Relaxed structures: GaAl6P6As

One point defect at a time was put into GaAl6P6As: Al vacancy (site 3 of 6); Ga-on-Al antisite (site 5 of 6); F interstitial. The perfect cell has 42 atoms. Its lattice was held, and the atoms relaxed.

GaAl6P6As (R3m), relaxed in r2SCAN:
{"group": "R3m", "cell": {"a": 3.892, "c": 66.722}, "sites": [["Al", "3a", 0, 0, 0.0005], ["Al", "3a", 0, 0, 0.1421], ["Al", "3a", 0, 0, 0.2865], ["Al", "3a", 0, 0, 0.4281], ["Al", "3a", 0, 0, 0.5726], ["Al", "3a", 0, 0, 0.856], ["As", "3a", 0, 0, 0.5359], ["Ga", "3a", 0, 0, 0.7143], ["P", "3a", 0, 0, 0.1065], ["P", "3a", 0, 0, 0.2509], ["P", "3a", 0, 0, 0.3926], ["P", "3a", 0, 0, 0.6788], ["P", "3a", 0, 0, 0.8204], ["P", "3a", 0, 0, 0.9649]]}

GaAl6P6As (R3m), relaxed in PBEsol:
{"group": "R3m", "cell": {"a": 3.886, "c": 66.621}, "sites": [["Al", "3a", 0, 0, 0.1441], ["Al", "3a", 0, 0, 0.4273], ["Al", "3a", 0, 0, 0.5719], ["Al", "3a", 0, 0, 0.7134], ["Al", "3a", 0, 0, 0.858], ["Al", "3a", 0, 0, 0.9994], ["As", "3a", 0, 0, 0.4641], ["Ga", "3a", 0, 0, 0.2857], ["P", "3a", 0, 0, 0.035], ["P", "3a", 0, 0, 0.1796], ["P", "3a", 0, 0, 0.3212], ["P", "3a", 0, 0, 0.6074], ["P", "3a", 0, 0, 0.749], ["P", "3a", 0, 0, 0.8936]]}

GaAl6P6As (R3m), relaxed in r2SCAN+D3(BJ):
{"group": "R3m", "cell": {"a": 3.875, "c": 66.44}, "sites": [["Al", "3a", 0, 0, 0.144], ["Al", "3a", 0, 0, 0.4274], ["Al", "3a", 0, 0, 0.5719], ["Al", "3a", 0, 0, 0.7135], ["Al", "3a", 0, 0, 0.8579], ["Al", "3a", 0, 0, 0.9995], ["As", "3a", 0, 0, 0.4641], ["Ga", "3a", 0, 0, 0.2857], ["P", "3a", 0, 0, 0.0351], ["P", "3a", 0, 0, 0.1796], ["P", "3a", 0, 0, 0.3212], ["P", "3a", 0, 0, 0.6074], ["P", "3a", 0, 0, 0.7491], ["P", "3a", 0, 0, 0.8935]]}

A neutral Al vacancy (site 3 of 6) in GaAl6P6As (R3m), 42-atom cell, spin-polarized, relaxed in r2SCAN:
41
Lattice="0 6.7403 0 5.8373 -3.3702 0 -1.9458 -1.1234 -22.2407" pbc="T T T"
P 1.945 -1.123 -19.902
P 0 2.246 -19.902
P 3.892 2.247 -19.904
Al 0 0 -19.115
Al 3.891 0 -19.119
Al 1.946 3.37 -19.119
P 0 0 -16.735
P 3.891 0 -16.744
P 1.946 3.37 -16.744
Al 3.888 -2.245 -15.959
Al 1.949 1.125 -15.959
Al 0 4.49 -15.959
As 3.885 -2.244 -13.505
As 1.951 1.126 -13.505
As -0.001 4.486 -13.505
Al 1.929 -1.115 -12.605
Al -0.001 2.228 -12.605
Al 3.906 2.255 -12.605
P 1.971 -1.139 -10.258
P 3.868 2.233 -10.258
P -0.001 2.276 -10.258
Al 3.891 0.002 -9.451
Al 1.947 3.369 -9.451
P 0.001 0.001 -7.091
P 3.892 0.001 -7.091
P 1.946 3.37 -7.091
Al 3.896 -2.249 -6.352
Al 1.942 1.121 -6.351
Al 0.001 4.499 -6.352
P 3.896 -2.249 -3.969
P 1.942 1.121 -3.968
P 0 4.499 -3.969
Ga 1.946 -1.123 -3.189
Ga 0 2.247 -3.189
Ga 3.892 2.247 -3.189
P 1.947 -1.125 -0.816
P 0 2.249 -0.816
P 3.891 2.246 -0.816
Al 0.001 0 -0.042
Al 3.891 0 -0.039
Al 1.946 3.37 -0.039

A neutral Al vacancy (site 3 of 6) in GaAl6P6As (R3m), 42-atom cell, spin-polarized, relaxed in PBEsol (doubtful):
41
Lattice="0 6.7301 0 5.8285 -3.3651 0 -1.9428 -1.1217 -22.207" pbc="T T T"
P 1.942 -1.121 -19.878
P 0 2.242 -19.878
P 3.886 2.244 -19.884
Al -0.001 0 -19.081
Al 3.885 0.001 -19.088
Al 1.943 3.365 -19.088
P -0.001 -0.001 -16.696
P 3.885 0 -16.708
P 1.943 3.364 -16.708
Al 3.88 -2.241 -15.909
Al 1.947 1.124 -15.909
Al 0 4.48 -15.909
As 3.88 -2.241 -13.447
As 1.946 1.123 -13.447
As -0.001 4.48 -13.447
Al 1.922 -1.111 -12.488
Al -0.001 2.22 -12.488
Al 3.904 2.254 -12.49
P 1.82 -1.052 -10.146
P -0.001 2.102 -10.146
P 4.004 2.312 -10.149
Al 3.885 -0.001 -9.485
Al 1.942 3.365 -9.485
P 0.002 0.001 -7.207
P 3.887 0.001 -7.111
P 1.944 3.366 -7.111
Al 3.905 -2.253 -6.395
Al 1.927 1.112 -6.394
Al 0.001 4.508 -6.395
P 3.897 -2.248 -4
P 1.935 1.117 -3.999
P 0.001 4.499 -4
Ga 1.946 -1.122 -3.22
Ga 0.001 2.246 -3.22
Ga 3.886 2.243 -3.22
P 1.946 -1.124 -0.842
P 0 2.247 -0.842
P 3.884 2.242 -0.842
Al 0.001 0.001 -0.062
Al 3.885 0.001 -0.054
Al 1.943 3.365 -0.054

A neutral Al vacancy (site 3 of 6) in GaAl6P6As (R3m), 42-atom cell, spin-polarized, relaxed in r2SCAN+D3(BJ):
41
Lattice="0 6.7119 0 5.8127 -3.3559 0 -1.9376 -1.1186 -22.1468" pbc="T T T"
P 1.936 -1.118 -19.819
P 0 2.236 -19.819
P 3.876 2.238 -19.822
Al -0.001 0 -19.033
Al 3.875 0 -19.039
Al 1.938 3.355 -19.039
P 0 0 -16.66
P 3.875 0 -16.672
P 1.937 3.356 -16.672
Al 3.871 -2.235 -15.888
Al 1.941 1.121 -15.888
Al 0 4.47 -15.888
As 3.867 -2.233 -13.443
As 1.946 1.123 -13.442
As -0.001 4.465 -13.443
Al 1.919 -1.108 -12.539
Al 0 2.216 -12.539
Al 3.893 2.248 -12.536
P 1.942 -1.122 -10.199
P 0 2.242 -10.199
P 3.878 2.239 -10.196
Al 3.875 0.003 -9.411
Al 1.94 3.354 -9.411
P 0 0 -7.099
P 3.875 0 -7.061
P 1.937 3.356 -7.061
Al 3.884 -2.243 -6.333
Al 1.928 1.113 -6.333
Al 0 4.485 -6.333
P 3.881 -2.241 -3.959
P 1.931 1.115 -3.958
P 0 4.482 -3.959
Ga 1.938 -1.119 -3.181
Ga 0 2.238 -3.181
Ga 3.874 2.237 -3.181
P 1.939 -1.12 -0.817
P 0 2.24 -0.817
P 3.874 2.236 -0.817
Al 0.001 0 -0.046
Al 3.874 0 -0.041
Al 1.938 3.355 -0.041

A neutral Ga-on-Al antisite (site 5 of 6) in GaAl6P6As (R3m), 42-atom cell, relaxed in r2SCAN:
42
Lattice="0 6.7403 0 5.8373 -3.3702 0 -1.9458 -1.1234 -22.2407" pbc="T T T"
P 1.946 -1.124 -19.897
P -0.001 2.247 -19.897
P 3.892 2.247 -19.897
Al 0.002 0.001 -19.115
Al 3.89 0.001 -19.115
Al 1.946 3.368 -19.115
P 0.001 0 -16.742
P 3.891 0 -16.742
P 1.946 3.369 -16.742
Al 3.891 -2.247 -15.963
Ga 1.946 1.123 -15.962
Al 0 4.494 -15.963
As 3.892 -2.247 -13.514
As 1.946 1.123 -13.509
As 0 4.494 -13.514
Al 1.946 -1.125 -12.634
Al -0.001 2.248 -12.634
Al 3.893 2.248 -12.634
P 1.946 -1.123 -10.262
P 0 2.246 -10.262
P 3.891 2.246 -10.262
Al 0 0 -9.479
Al 3.892 0 -9.479
Al 1.946 3.37 -9.479
P 0 0 -7.105
P 3.892 0 -7.105
P 1.946 3.37 -7.105
Al 3.891 -2.247 -6.325
Al 1.946 1.123 -6.325
Al 0 4.494 -6.325
P 3.892 -2.247 -3.956
P 1.946 1.123 -3.956
P 0 4.494 -3.956
Ga 1.946 -1.123 -3.175
Ga 0 2.247 -3.175
Ga 3.892 2.247 -3.175
P 1.946 -1.123 -0.807
P 0 2.247 -0.807
P 3.891 2.247 -0.807
Al 0 0 -0.032
Al 3.891 0 -0.032
Al 1.946 3.37 -0.032

A neutral Ga-on-Al antisite (site 5 of 6) in GaAl6P6As (R3m), 42-atom cell, relaxed in PBEsol:
42
Lattice="0 6.7301 0 5.8285 -3.3651 0 -1.9428 -1.1217 -22.207" pbc="T T T"
P 1.943 -1.123 -19.87
P -0.001 2.244 -19.87
P 3.887 2.244 -19.87
Al 0.002 0.001 -19.089
Al 3.884 0.001 -19.089
Al 1.943 3.363 -19.089
P 0.003 0.002 -16.72
P 3.882 0.002 -16.72
P 1.943 3.361 -16.72
Al 3.886 -2.243 -15.944
Ga 1.943 1.122 -15.942
Al 0 4.487 -15.944
As 3.886 -2.243 -13.496
As 1.943 1.122 -13.494
As 0 4.487 -13.496
Al 1.943 -1.123 -12.61
Al -0.001 2.244 -12.61
Al 3.887 2.244 -12.61
P 1.943 -1.121 -10.241
P 0.001 2.243 -10.241
P 3.885 2.243 -10.241
Al 0 0 -9.461
Al 3.886 0 -9.461
Al 1.943 3.365 -9.461
P 0 0 -7.091
P 3.886 0 -7.091
P 1.943 3.365 -7.091
Al 3.886 -2.243 -6.312
Al 1.943 1.122 -6.313
Al 0 4.487 -6.312
P 3.886 -2.243 -3.947
P 1.943 1.122 -3.947
P 0 4.487 -3.947
Ga 1.943 -1.122 -3.171
Ga 0 2.243 -3.171
Ga 3.886 2.243 -3.171
P 1.943 -1.122 -0.809
P 0 2.243 -0.809
P 3.886 2.243 -0.809
Al 0 0 -0.034
Al 3.886 0 -0.034
Al 1.942 3.365 -0.034

A neutral Ga-on-Al antisite (site 5 of 6) in GaAl6P6As (R3m), 42-atom cell, relaxed in r2SCAN+D3(BJ):
42
Lattice="0 6.7119 0 5.8127 -3.3559 0 -1.9376 -1.1186 -22.1468" pbc="T T T"
P 1.938 -1.119 -19.813
P -0.001 2.238 -19.813
P 3.876 2.238 -19.813
Al 0.002 0.001 -19.034
Al 3.873 0.001 -19.034
Al 1.938 3.354 -19.034
P 0.001 0.001 -16.672
P 3.874 0.001 -16.672
P 1.937 3.354 -16.672
Al 3.875 -2.237 -15.896
Ga 1.937 1.119 -15.895
Al 0 4.475 -15.896
As 3.875 -2.237 -13.458
As 1.938 1.119 -13.453
As 0 4.475 -13.458
Al 1.938 -1.12 -12.58
Al -0.001 2.238 -12.58
Al 3.877 2.238 -12.58
P 1.937 -1.118 -10.218
P 0 2.237 -10.218
P 3.875 2.237 -10.218
Al 0 0 -9.439
Al 3.875 0 -9.439
Al 1.937 3.356 -9.439
P 0 0 -7.075
P 3.875 0 -7.075
P 1.937 3.356 -7.075
Al 3.875 -2.237 -6.298
Al 1.938 1.119 -6.298
Al 0 4.475 -6.298
P 3.875 -2.237 -3.939
P 1.938 1.119 -3.939
P 0 4.475 -3.939
Ga 1.938 -1.119 -3.162
Ga 0 2.237 -3.162
Ga 3.875 2.237 -3.161
P 1.938 -1.119 -0.804
P 0 2.237 -0.804
P 3.875 2.237 -0.804
Al 0 0 -0.032
Al 3.875 0 -0.032
Al 1.937 3.356 -0.032

A neutral F interstitial in GaAl6P6As (R3m), 42-atom cell, relaxed in r2SCAN:
43
Lattice="0 6.7403 0 5.8373 -3.3702 0 -1.9458 -1.1234 -22.2407" pbc="T T T"
Al 0.034 2.266 -22.185
P 1.898 -1.057 -19.9
P 3.925 2.172 -19.9
P 0.119 2.315 -19.827
Al 3.918 -0.062 -19.065
Al -0.04 0.054 -19.065
Al 2.15 3.488 -18.981
F 3.773 -2.315 -18.185
P 0.054 -0.063 -16.656
P 3.864 0.078 -16.656
P 1.812 3.293 -16.598
Al 3.854 -2.269 -16.26
Al 1.918 1.092 -15.853
Al -0.042 4.485 -15.853
As 3.877 -2.255 -13.597
As 1.93 1.109 -13.399
As -0.021 4.487 -13.399
Al 1.98 -1.162 -12.561
Al -0.058 2.214 -12.564
Al 3.876 2.296 -12.561
P 1.944 -1.134 -10.189
P -0.015 2.238 -10.19
P 3.881 2.25 -10.189
Al -0.005 -0.006 -9.417
Al 3.883 -0.001 -9.417
Al 1.935 3.364 -9.413
P 0.003 -0.003 -7.045
P 3.891 0.004 -7.045
P 1.945 3.37 -7.041
Al 3.897 -2.244 -6.274
Al 1.945 1.125 -6.267
Al 0.001 4.492 -6.267
P 3.907 -2.238 -3.91
P 1.951 1.128 -3.905
P 0.007 4.496 -3.905
Ga 1.958 -1.122 -3.133
Ga 0.015 2.255 -3.106
Ga 3.898 2.257 -3.133
P 1.964 -1.122 -0.784
P 3.902 2.262 -0.784
P 0.024 2.261 -0.744
Al 0.019 -0.005 0
Al 3.897 0.019 0

A neutral F interstitial in GaAl6P6As (R3m), 42-atom cell, relaxed in PBEsol:
43
Lattice="0 6.7301 0 5.8285 -3.3651 0 -1.9428 -1.1217 -22.207" pbc="T T T"
Al 1.932 -1.112 -22.189
Al 0.017 2.253 -22.182
Al -1.94 5.594 -22.189
P 1.847 -1.064 -19.847
P 3.888 2.131 -19.847
P 0.101 2.302 -19.839
Al 3.888 -0.131 -19.014
Al -0.112 0.067 -19.014
Al 2.07 3.438 -19.006
F 3.875 -2.25 -18.191
P 0.082 -0.052 -16.619
P 3.882 0.097 -16.619
P 1.851 3.312 -16.614
Al 3.882 -2.246 -16.23
Al 1.94 1.118 -15.828
Al -0.004 4.486 -15.828
As 3.884 -2.245 -13.603
As 1.94 1.12 -13.376
As -0.003 4.485 -13.376
Al 1.996 -1.155 -12.539
Al -0.056 2.211 -12.537
Al 3.884 2.306 -12.539
P 1.948 -1.127 -10.171
P -0.009 2.238 -10.169
P 3.883 2.251 -10.171
Al 0.001 -0.003 -9.398
Al 3.883 0.003 -9.398
Al 1.939 3.363 -9.397
P 0.003 -0.003 -7.029
P 3.884 0.004 -7.029
P 1.943 3.365 -7.029
Al 3.889 -2.241 -6.261
Al 1.941 1.124 -6.255
Al 0.001 4.484 -6.255
P 3.892 -2.24 -3.899
P 1.94 1.125 -3.894
P 0.002 4.483 -3.894
Ga 1.946 -1.121 -3.13
Ga 0.002 2.245 -3.099
Ga 3.888 2.246 -3.13
P 1.946 -1.121 -0.786
P 3.887 2.246 -0.786
P 0.003 2.245 -0.741

A neutral F interstitial in GaAl6P6As (R3m), 42-atom cell, relaxed in r2SCAN+D3(BJ):
43
Lattice="0 6.7119 0 5.8127 -3.3559 0 -1.9376 -1.1186 -22.1468" pbc="T T T"
Al 0.031 2.255 -22.092
P 1.884 -1.051 -19.814
P 3.907 2.157 -19.814
P 0.121 2.307 -19.745
Al 3.898 -0.07 -18.978
Al -0.049 0.055 -18.978
Al 2.134 3.469 -18.902
F 3.765 -2.301 -18.111
P 0.056 -0.063 -16.583
P 3.849 0.08 -16.583
P 1.806 3.28 -16.529
Al 3.838 -2.258 -16.182
Al 1.91 1.088 -15.781
Al -0.04 4.466 -15.781
As 3.863 -2.244 -13.552
As 1.924 1.105 -13.34
As -0.018 4.469 -13.34
Al 1.975 -1.158 -12.509
Al -0.061 2.202 -12.512
Al 3.86 2.289 -12.509
P 1.938 -1.129 -10.147
P -0.014 2.229 -10.148
P 3.867 2.243 -10.147
Al -0.003 -0.006 -9.378
Al 3.869 0 -9.378
Al 1.928 3.351 -9.374
P 0.004 -0.002 -7.017
P 3.875 0.005 -7.017
P 1.938 3.356 -7.012
Al 3.881 -2.234 -6.249
Al 1.938 1.12 -6.242
Al 0.002 4.474 -6.242
P 3.891 -2.228 -3.894
P 1.943 1.123 -3.889
P 0.007 4.477 -3.889
Ga 1.949 -1.118 -3.121
Ga 0.014 2.245 -3.092
Ga 3.881 2.247 -3.121
P 1.954 -1.118 -0.782
P 3.884 2.251 -0.782
P 0.022 2.25 -0.74
Al 0.017 -0.006 0.001
Al 3.878 0.018 0.001
